Relaxed structures: InAlNSb

In InAlNSb, every Al atom was replaced by B or Ga. Each began in the structure of InAlNSb, and the atoms and the lattice relaxed within its symmetry.

InAlNSb (P3m1), relaxed in r2SCAN (VASP):
{"group": "P3m1", "cell": {"a": 3.914, "c": 6.524}, "sites": [["Al", "1b", "1/3", "2/3", 0.0717], ["In", "1c", "2/3", "1/3", 0.4434], ["N", "1b", "1/3", "2/3", 0.3565], ["Sb", "1c", "2/3", "1/3", 0.8784]]}

InAlNSb (P3m1), relaxed in PBE+D4 (CP2K):
{"group": "P3m1", "cell": {"a": 3.9, "c": 6.571}, "sites": [["Al", "1b", "1/3", "2/3", 0.0736], ["In", "1c", "2/3", "1/3", 0.4422], ["N", "1b", "1/3", "2/3", 0.357], ["Sb", "1c", "2/3", "1/3", 0.8773]]}

InBNSb (P3m1), relaxed in PBE+D4 (CP2K):
{"group": "P3m1", "cell": {"a": 3.622, "c": 6.141}, "sites": [["B", "1b", "1/3", "2/3", 0.0694], ["In", "1c", "2/3", "1/3", 0.4505], ["N", "1b", "1/3", "2/3", 0.3185], ["Sb", "1c", "2/3", "1/3", 0.9116]]}

InGaNSb (P3m1), relaxed in r2SCAN (VASP):
{"group": "P3m1", "cell": {"a": 3.905, "c": 6.573}, "sites": [["Ga", "1b", "1/3", "2/3", 0.0662], ["In", "1c", "2/3", "1/3", 0.4427], ["N", "1b", "1/3", "2/3", 0.3615], ["Sb", "1c", "2/3", "1/3", 0.8795]]}

InGaNSb (P3m1), relaxed in PBE+D4 (CP2K):
{"group": "P3m1", "cell": {"a": 3.898, "c": 6.646}, "sites": [["Ga", "1b", "1/3", "2/3", 0.0687], ["In", "1c", "2/3", "1/3", 0.4424], ["N", "1b", "1/3", "2/3", 0.3622], ["Sb", "1c", "2/3", "1/3", 0.8766]]}

InGaNSb (P3m1), held on the lattice of InAlNSb, relaxed in r2SCAN (VASP):
{"group": "P3m1", "cell": {"a": 3.914, "c": 6.524}, "sites": [["Ga", "1b", "1/3", "2/3", 0.0653], ["In", "1c", "2/3", "1/3", 0.4424], ["N", "1b", "1/3", "2/3", 0.3625], ["Sb", "1c", "2/3", "1/3", 0.8798]]}

InGaNSb (P3m1), held on the lattice of InAlNSb, relaxed in PBEsol (VASP):
{"group": "P3m1", "cell": {"a": 3.869, "c": 6.59}, "sites": [["Ga", "1b", "1/3", "2/3", 0.0695], ["In", "1c", "2/3", "1/3", 0.4414], ["N", "1b", "1/3", "2/3", 0.3625], ["Sb", "1c", "2/3", "1/3", 0.8766]]}

InGaNSb (P3m1), held on the lattice of InAlNSb, relaxed in PBE+D4 (CP2K):
{"group": "P3m1", "cell": {"a": 3.9, "c": 6.572}, "sites": [["Ga", "1b", "1/3", "2/3", 0.0678], ["In", "1c", "2/3", "1/3", 0.4418], ["N", "1b", "1/3", "2/3", 0.3638], ["Sb", "1c", "2/3", "1/3", 0.8766]]}
